Computed properties of Pd8Ge2Bi (C2/m)

Pd8Ge2Bi was modelled from Pd8Si2Bi (C2/m) by replacing Si by Ge.

Structure relaxed by r2SCAN in our DFT code. Also run on that structure: the hybrid HSE06 (our DFT code). Relaxed separately: PBEsol (our DFT code) and the machine-learned potential SevenNet-0.

Computing times, on virtual CPUs of a shared AMD EPYC server
Method | k-points | One run
r2SCAN (our DFT code) | 8×5×8 | 3 min on 1 CPU
r2SCAN (VASP) | 8×5×8 | not given
PBEsol (our DFT code) | 8×5×8 | 1.9 min on 1 CPU
r2SCAN+SOC (our DFT code) | 8×5×8 | 2.7 min on 4 CPUs
HSE06 (our DFT code) | 8×5×8 | 2.5 min on 12 CPUs
SevenNet-0 | n/a | under 1 s on 1 CPU
One run is the wall time to compute the 11-atom cell from scratch, at fixed geometry with those k-points, plus any analysis of its bands, orbitals and charges, which differs between methods.

HSE06 tends to make a metal's bands too wide and its moments too large, so a GGA is often nearer to measurement. The density of states is a broadened average over interpolated bands, and can be 20% or more from the value at the Fermi level itself.

Method | Formation energy (eV/atom) | Volume per atom (Å³) | Bulk modulus (GPa) | Density of states within 0.4 eV of E_F (states/eV per atom)
r2SCAN | −0.392 | 16.12 | n/a | 0.39
HSE06 | n/a | n/a | n/a | 0.31
PBEsol | −0.414 | 15.68 | n/a | 0.42
SevenNet-0 | −0.406 | 16.59 | 100 | n/a

It has no band gap in r2SCAN. It has none in HSE06 either.

At 0 K, SevenNet-0 finds no imaginary vibration in a supercell of 44 atoms.

The crystal is monoclinic (C2/m). Its primitive cell in extended XYZ format, in Å:
11
Lattice="0 3.9421 0 -2.3317 0 6.027 7.461 -1.971 0.006" pbc="T T T"
Ge 3.858 0 1.891
Ge 1.271 1.971 4.142
Pd 0.315 0 2.877
Pd 4.814 1.971 3.156
Pd 0.434 0 5.71
Pd 4.695 1.971 0.323
Pd 2.955 0 4.217
Pd 2.174 1.971 1.816
Pd 6.325 0 1.594
Pd -1.196 1.971 4.439
Bi 0 0 0